Relaxed structures: K2NaMnCl6

One point defect at a time was put into K2NaMnCl6: Cl vacancy (2-fold site); Cl interstitial; K interstitial. The perfect cell has 30 atoms. Its lattice was held, and the atoms relaxed.

K2NaMnCl6 (I4/m), spin-polarized, relaxed in r2SCAN:
{"group": "I4/m", "cell": {"a": 6.885, "c": 10.711}, "sites": [["Cl", "4e", 0, 0, 0.2551], ["Cl", "8h", 0.1633, 0.2904, 0.5], ["K", "4d", 0, 0.5, 0.25], ["Mn", "2b", 0, 0, 0.5], ["Na", "2a", 0, 0, 0]]}

K2NaMnCl6 (I4/m), spin-polarized, relaxed in PBEsol:
{"group": "I4/m", "cell": {"a": 6.833, "c": 10.645}, "sites": [["Cl", "4e", 0, 0, 0.2561], ["Cl", "8h", 0.159, 0.2913, 0.5], ["K", "4d", 0, 0.5, 0.25], ["Mn", "2b", 0, 0, 0.5], ["Na", "2a", 0, 0, 0]]}

A neutral Cl vacancy (2-fold site) in K2NaMnCl6 (I4/m), 30-atom cell, spin-polarized, relaxed in r2SCAN:
29
Lattice="0 6.8853 0 6.8853 0 0 -3.4427 -3.4427 -16.0672" pbc="T T T"
Cl 1.283 -2.019 -15.915
Cl -2.019 -1.283 -15.915
Mn 0 0 -15.941
Cl 2.019 1.283 -15.915
Cl -1.283 2.019 -15.915
Cl 0 0 -13.402
K 3.443 0 -13.432
K 0 3.443 -13.432
Cl -1.462 -2.267 -10.871
Cl 2.267 -1.462 -10.871
Cl -2.267 1.462 -10.871
Cl 1.462 2.267 -10.871
Na 0 0 -10.709
Mn 3.443 3.443 -10.451
K 3.443 0 -8.127
K 0 3.443 -8.127
Cl 0 0 -8.023
Cl 3.443 3.443 -8.046
Cl 4.861 -1.1 -5.409
Mn 0 0 -5.414
Cl 2.025 1.1 -5.409
Cl -1.1 2.025 -5.409
Cl 1.1 4.861 -5.409
Na 3.443 3.443 -5.223
Cl 0 0 -2.853
K 3.443 0 -2.541
K 0 3.443 -2.541
Cl 3.443 3.443 -2.5
Na 0 0 -0.279

A neutral Cl vacancy (2-fold site) in K2NaMnCl6 (I4/m), 30-atom cell, spin-polarized, relaxed in PBEsol:
29
Lattice="0 6.8326 0 6.8326 0 0 -3.4163 -3.4163 -15.9675" pbc="T T T"
Cl 1.252 -2 -15.813
Cl -2 -1.252 -15.813
Mn 0 0 -15.842
Cl 2 1.252 -15.813
Cl -1.252 2 -15.813
K 3.416 0 -13.355
K 0 3.416 -13.355
Cl 0 0 -13.33
Cl -1.449 -2.281 -10.807
Cl 2.281 -1.449 -10.807
Cl -2.281 1.449 -10.807
Cl 1.449 2.281 -10.807
Na 0 0 -10.638
Mn 3.416 3.416 -10.385
K 3.416 0 -8.064
K 0 3.416 -8.064
Cl 0 0 -7.965
Cl 3.416 3.416 -8.017
Cl 4.818 -1.075 -5.376
Mn 0 0 -5.383
Cl 2.015 1.075 -5.376
Cl -1.075 2.015 -5.376
Cl 1.075 4.818 -5.376
Na 3.416 3.416 -5.179
Cl 0 0 -2.847
K 3.416 0 -2.534
K 0 3.416 -2.534
Cl 3.416 3.416 -2.454
Na 0 0 -0.277

A neutral Cl interstitial in K2NaMnCl6 (I4/m), 30-atom cell, spin-polarized, relaxed in r2SCAN:
31
Lattice="0 6.8853 0 6.8853 0 0 -3.4427 -3.4427 -16.0672" pbc="T T T"
Cl 1.015 -1.857 -16.063
Cl 1.837 1.31 -15.872
Cl -2.121 -1.05 -15.802
Mn -0.141 0.118 -15.807
Cl -1.312 2.087 -15.686
Cl 0.028 -0.029 -13.32
K 3.393 0.17 -13.285
Cl 3.46 3.479 -13.327
K 0.12 3.552 -13.336
Cl 2.378 -1.491 -10.765
Cl 1.554 2.216 -10.82
Mn 3.527 3.414 -10.781
Na 0.079 -0.047 -10.671
Cl -2.186 1.434 -10.696
Cl -1.379 4.559 -10.741
K 0.246 3.366 -8.237
Cl 3.477 3.423 -8.208
Cl 0.286 -0.481 -8.072
K 3.66 -0.152 -8.058
Cl -0.997 1.666 -6.058
Na 3.456 3.326 -5.618
Mn 0.095 -0.243 -5.517
Cl 2.081 0.886 -5.457
Cl 4.948 5.608 -5.291
Cl 1.132 4.621 -5.236
Cl 4.664 2.345 -3.562
Cl 0.102 0.006 -2.732
K 3.239 -0.055 -2.557
K 0.024 3.78 -2.344
Cl 3.042 3.821 -2.202
Na 6.764 0.143 -0.027

A neutral Cl interstitial in K2NaMnCl6 (I4/m), 30-atom cell, spin-polarized, relaxed in PBEsol (doubtful: this method may have relaxed the cell to another structure than the given one):
31
Lattice="0 6.8326 0 6.8326 0 0 -3.4163 -3.4163 -15.9675" pbc="T T T"
Cl 0.93 -1.793 -15.964
Cl 1.693 1.347 -15.684
Mn -0.24 0.139 -15.611
Cl -2.137 -1.074 -15.527
Cl -1.458 1.981 -15.162
Cl 0.079 -0.115 -13.314
K 3.307 0.262 -13.189
Cl 3.384 3.543 -13.239
K 0.214 3.585 -13.247
Cl 1.56 2.222 -10.795
Cl 2.399 -1.449 -10.705
Cl -2.161 1.452 -10.708
Mn 3.523 3.421 -10.749
Cl -1.335 4.532 -10.706
Na 0.083 -0.017 -10.59
K 0.352 3.313 -8.167
Cl 3.491 3.397 -8.24
Cl 0.416 -0.561 -8.054
K 3.668 -0.162 -8.001
Cl -1.019 1.587 -6.202
Mn 0.124 -0.227 -5.564
Na 3.555 3.244 -5.628
Cl 2.032 0.952 -5.502
Cl 4.993 5.519 -5.335
Cl 1.252 4.656 -5.18
Cl 4.505 2.316 -3.482
K 3.252 -0.153 -2.823
Cl 0.141 -0.046 -2.745
K -0.06 3.665 -2.43
Cl 2.885 3.868 -1.763
Na 6.685 0.139 -0.126

A neutral K interstitial in K2NaMnCl6 (I4/m), 30-atom cell, spin-polarized, relaxed in r2SCAN:
31
Lattice="0 6.8853 0 6.8853 0 0 -3.4427 -3.4427 -16.0672" pbc="T T T"
Na -3.371 -3.27 -16.002
Cl -1.897 -1.06 -15.953
Mn 0.129 0.093 -15.924
Cl 2.115 1.272 -15.916
Cl 1.266 -1.896 -15.817
K 3.534 0.068 -13.351
Cl -0.082 0.215 -13.417
K 0.047 3.497 -13.371
Cl 3.678 3.234 -13.34
Cl 2.212 -1.572 -11.087
Cl 1.478 2.143 -10.896
Na -0.032 -0.092 -10.781
Mn 3.415 3.366 -10.803
Cl -1.518 4.554 -10.738
Cl 4.615 1.408 -10.476
K -0.049 3.169 -8.307
Cl 3.092 3.585 -8.295
Cl 0.164 -0.598 -8.152
K 3.286 -0.217 -8.093
Cl 5.139 1.532 -6.329
Mn -0.179 -0.274 -5.763
Na 3.203 3.283 -5.673
Cl 1.628 1.249 -5.493
Cl 4.776 5.318 -5.318
Cl 1.239 4.843 -4.997
K -0.722 2.806 -4.028
K 3.41 0.062 -2.87
Cl -0.256 0.219 -2.661
Cl 3.57 3.297 -2.572
K 0.742 4.333 -1.997
Cl 2.473 5.635 -0.078

A neutral K interstitial in K2NaMnCl6 (I4/m), 30-atom cell, spin-polarized, relaxed in PBEsol:
31
Lattice="0 6.8326 0 6.8326 0 0 -3.4163 -3.4163 -15.9675" pbc="T T T"
Na -3.35 -3.225 -15.887
Cl 1.211 -1.884 -15.755
Cl -1.888 -1.005 -15.839
Mn 0.12 0.102 -15.802
Cl 2.093 1.24 -15.815
Cl -0.067 0.226 -13.351
K 0.058 3.478 -13.269
K 3.515 0.097 -13.227
Cl 3.662 3.209 -13.247
Cl 2.195 -1.559 -11.015
Cl 1.482 2.104 -10.848
Na -0.025 -0.102 -10.712
Mn 3.399 3.333 -10.738
Cl -1.496 4.516 -10.672
Cl 4.604 1.384 -10.399
K -0.051 3.095 -8.318
Cl 3.073 3.535 -8.247
Cl 0.152 -0.661 -8.074
K 3.254 -0.243 -8.105
Cl 5.097 1.484 -6.311
Mn -0.194 -0.276 -5.746
Na 3.163 3.266 -5.623
Cl 1.568 1.232 -5.5
Cl 4.749 5.304 -5.243
Cl 1.21 4.853 -4.948
K -0.719 2.777 -4.024
K 3.419 0.096 -2.789
Cl -0.232 0.247 -2.627
Cl 3.523 3.271 -2.591
K 0.742 4.324 -1.977
Cl 2.474 5.6 -0.075
